Monoclinic ThSnSe3 from first principles

This crystal was built from ThSnTe3 (P21/m) by replacing Te by Se.

How was it computed?
r2SCAN: meta-GGA DFT (VASP), gave the structure
HSE06: hybrid DFT (VASP), relaxed for itself
PBEsol: plane-wave DFT (VASP), relaxed for itself

Computing times, on virtual CPUs of a shared Intel Xeon server
Method | k-points | One run
r2SCAN (VASP) | 3×6×3 | 5 min on 2 CPUs
PBEsol (VASP) | 3×6×3 | 3.8 min on 1 CPU
SCAN (VASP) | 3×6×3 | 2.9 min on 4 CPUs
MS1 (VASP) | 3×6×3 | 4.3 min on 2 CPUs
DD-RSH-CAM (VASP) | 2×3×2 | 5.4 min on 6 CPUs
HSE06 (VASP) | 2×4×2 | 13 min on 16 CPUs
One run is the wall time to compute the 10-atom cell from scratch, at fixed geometry with those k-points, plus any analysis of its bands, orbitals and charges, which differs between methods. One run of DD-RSH-CAM (VASP) leaves out the run for its permittivity. Semilocal runs correct the energies, forces and stresses of HSE06 (VASP) for a coarse k-mesh, and a single run's time leaves them out.

Spin-orbit coupling is left out of the properties listed below, though the crystal holds Th. The HSE06 k-mesh is coarse, which can put its gap about 0.05 eV off.

What does the calculation predict?
Band gap (eV): r2SCAN gives 1.12, HSE06 gives 1.37, PBEsol gives 0.80
Formation energy (eV/atom): r2SCAN gives −1.362, HSE06 gives −1.342, PBEsol gives −1.202
Volume per atom (Å³): r2SCAN gives 28.67, HSE06 gives 28.31, PBEsol gives 27.16
Bulk modulus (GPa): r2SCAN gives 38, PBEsol gives 48
Harmonic-mean electron mass (m_e): r2SCAN gives 1.007
Harmonic-mean hole mass (m_e): r2SCAN gives 0.64, PBEsol gives 1.02

In r2SCAN the gap is direct; the valence edge is mainly Se p; the conduction edge is mainly Th d and Th f.

What is known of its stability?
At 0 K, PBEsol finds no imaginary vibration at the zone centre.

Where are the atoms?
The crystal is monoclinic (P21/m). Its primitive cell in extended XYZ format, in Å:
10
Lattice="8.3334 0 -0.0545 0 4.148 0 -3.3617 0 8.3156" pbc="T T T"
Sn 3.67 3.111 2.566
Sn 1.301 1.037 5.695
Se -0.728 3.111 5.072
Se 5.7 1.037 3.19
Se -1.862 3.111 8.234
Se 6.834 1.037 0.027
Se 3.576 3.111 5.308
Se 1.396 1.037 2.953
Th -0.663 3.111 1.984
Th 5.634 1.037 6.277

Th has 8 Se at 2.94 to 3.13 Å; Sn has 6 Se at 2.74 to 3.42 Å.